Relaxed structures: InGa2N3

In InGa2N3, every Ga atom was replaced by Al or Sc. Each began in the structure of InGa2N3, and the atoms and the lattice relaxed within its symmetry.

InSc2N3 (P3m1), held on the lattice of InGa2N3, relaxed in PBEsol (VASP):
{"group": "P3m1", "cell": {"a": 3.29, "c": 8.13}, "sites": [["In", "1a", 0, 0, 0.0036], ["N", "1a", 0, 0, 0.2575], ["N", "1b", "1/3", "2/3", 0.9078], ["N", "1c", "2/3", "1/3", 0.5824], ["Sc", "1b", "1/3", "2/3", 0.6629], ["Sc", "1c", "2/3", "1/3", 0.3357]]}
